Computed properties of Sr3Zr2SnO9 (Cmmm)

Sr3Zr2SnO9 was derived from Ba3Ti2SnO9 (Cmmm; itself made from BaTiO3 by substitution) by replacing Ti by Zr, then replacing Ba by Sr.

Structure relaxed by r2SCAN in our DFT code. Also run on that structure: the hybrid B3LYP (our DFT code). Relaxed separately: PBE (our DFT code) and the machine-learned potential MACE-MPA-0.

Computing times, on virtual CPUs of a shared Intel Xeon (Granite Rapids) server
Method | k-points | One run
r2SCAN (our DFT code) | 5×5×6 | 67 s on 1 CPU
r2SCAN (VASP) | 5×5×6 | not given
PBE (our DFT code) | 5×5×6 | 47 s on 1 CPU
TPSS (VASP) | 5×5×6 | not given
B3LYP (our DFT code) | 3×3×4 | 4.2 min on 2 CPUs
MACE-MPA-0 | n/a | under 1 s on 1 CPU
One run is the wall time to compute the 15-atom cell from scratch, at fixed geometry with those k-points, plus any analysis of its bands, orbitals and charges, which differs between methods.

A machine-learned potential finds that this structure, once disturbed, distorts and gains at least 18 meV per atom.

Property | r2SCAN | B3LYP | PBE | MACE-MPA-0
Band gap (eV) | 4.43 | 5.82 | 3.75 | n/a
Formation energy (eV/atom) | −3.193 | n/a | −2.891 | −3.019
Volume per atom (Å³) | 13.97 | n/a | 14.30 | 14.46
Harmonic-mean electron mass (m_e) | 0.919 | n/a | 0.462 | n/a

In r2SCAN the gap is indirect; the valence edge is mainly O p; the conduction edge is mainly Zr d.

At 0 K, PBE finds it unstable, with imaginary vibration at the zone centre (down to 94i cm⁻¹).

data_Sr3Zr2SnO9
_symmetry_space_group_name_H-M 'Cmmm'
_symmetry_Int_Tables_number 65
_cell_length_a 5.816
_cell_length_b 17.451
_cell_length_c 4.13
_cell_angle_alpha 90
_cell_angle_beta 90
_cell_angle_gamma 90
loop_
_atom_site_label
_atom_site_fract_x
_atom_site_fract_y
_atom_site_fract_z
O1 0 0 0.5
O2 0.2458 0.0824 0
O3 0 0.3367 0.5
O4 0.25 0.25 0
Zr1 0 0.3339 0
Sn1 0 0 0
Sr1 0 0.5 0.5
Sr2 0 0.1624 0.5

Zr has 6 O at 2.06 to 2.08 Å; Sn has 6 O at 2.03 to 2.07 Å.